CrTaO2S2 (Cmmm)

This crystal was modelled from CrVO2S2 (Cmmm; itself made from CrO2 by substitution) by replacing V by Ta.

The geometry is from PBE (VASP, 520 eV cutoff) under symmetry constraints. Single-point runs followed with LAK (VASP). Values from the machine-learned potential MACE-MPA-0 follow a separate relaxation.

Computing times, on virtual CPUs of a shared server
Method | k-points | One run
PBE (VASP) | 8×8×13 | 2.9 min on 4 CPUs
LAK (VASP) | 8×8×13 | 8.6 min on 8 CPUs
MACE-MPA-0 | n/a | under 1 s on 1 CPU
One run is the wall time to compute the 6-atom cell from scratch, at fixed geometry with those k-points, plus any analysis of its bands, orbitals and charges, which differs between methods.

The density of states is a broadened average over interpolated bands, and can be 20% or more from the value at the Fermi level itself. The formation energy's elemental references include the S8 molecule. Bulk CrTaO2S2 was computed with parallel spins. At its relaxed geometry under PBE, one antiparallel start ends about 35 meV per magnetic atom higher, and no other order was tried.

Orthorhombic, Cmmm (No. 65), with a = 6.539 Å, b = 8.499 Å, c = 3.143 Å
O 4h (0.309, 0, 1/2)
S 4i (0, 0.217, 0)
Ta 2d (0, 0, 1/2)
Cr 2b (0, 1/2, 0)

At 0 K, MACE-MPA-0 finds no imaginary vibration in a supercell of 48 atoms.

Property | Method and value
Formation energy (eV/atom) | PBE gives −1.452
Spin moment per atom (μB) | PBE gives 0.47, LAK gives 0.47
Volume per atom (Å³) | PBE gives 14.56, MACE-MPA-0 gives 15.43
Bulk modulus (GPa) | MACE-MPA-0 gives 109
Density of states at E_F (states/eV per atom) | PBE gives 0.37, LAK gives 0.20

It has no band gap in PBE, and the states at the Fermi level are mainly Cr d and S p.